Crystal record: LaYCo2O6 (P-3m1)

LaYCo2O6 was modelled from LaYMn2O6 (P-3m1; itself made from YMnO3 by substitution) by replacing Mn by Co.

PBEsol: plane-wave DFT (our DFT code), gave the structure
PBE+U: plane-wave DFT (VASP; U = 4 eV on Mn d, U = 5 eV on Co d), at the PBEsol geometry
SevenNet-l3i5: machine-learned potential, relaxed for itself

Computing times, on virtual CPUs of a shared Intel Xeon (Granite Rapids) server
Method | k-points | One run
PBEsol (our DFT code) | 10×10×3 | 1.9 min on 1 CPU
PBE+U (VASP) | 10×10×3 | not given
r2SCAN (our DFT code) | 10×10×3 | 2.4 min on 2 CPUs
HSE06 (our DFT code) | 6×6×2 | 2.3 min on 4 CPUs
SevenNet-l3i5 | n/a | under 1 s on 1 CPU
One run is the wall time to compute the 10-atom cell from scratch, at fixed geometry with those k-points, plus any analysis of its bands, orbitals and charges, which differs between methods.

A machine-learned potential finds that this structure, once disturbed, distorts and gains at least 44 meV per atom. The density of states is a broadened average over interpolated bands, and can be 20% or more from the value at the Fermi level itself. PBEsol often misses the gap of magnetic compounds like this one. Bulk LaYCo2O6 was computed with parallel spins. At its relaxed geometry under PBEsol, the lower of two antiparallel starts ends about 85 meV per magnetic atom lower, so the moment, gap and stability given are not the ground state's.

Property | PBEsol | PBE+U | SevenNet-l3i5
Formation energy (eV/atom) | −2.120 | n/a | n/a
Spin moment per atom (μB) | 0.44 | 0.80 | n/a
Volume per atom (Å³) | 12.79 | n/a | 13.55
Density of states at E_F (states/eV per atom) | 0.96 | 0.33 | n/a

It has no band gap in PBEsol, and the states at the Fermi level are mainly Co d. In VASP, PBEsol gives a density of states at E_F of 1.06 states/eV per atom.

At 0 K, SevenNet-l3i5 finds it unstable, with imaginary vibration at the zone centre (down to 153i cm⁻¹).

The crystal is trigonal (P-3m1). Its primitive cell in POSCAR format:
LaYCo2O6
1.0
3.7166 0 0
-1.8583 3.2187 0
0 0 10.6904
O Co Y La
6 2 1 1
Direct
0.3333 0.6667 0.4067
0.6667 0.3333 0.9252
0.6667 0.3333 0.5933
0.3333 0.6667 0.0748
0 0 0.2358
0 0 0.7642
0.6667 0.3333 0.7609
0.3333 0.6667 0.2391
0 0 0
0 0 0.5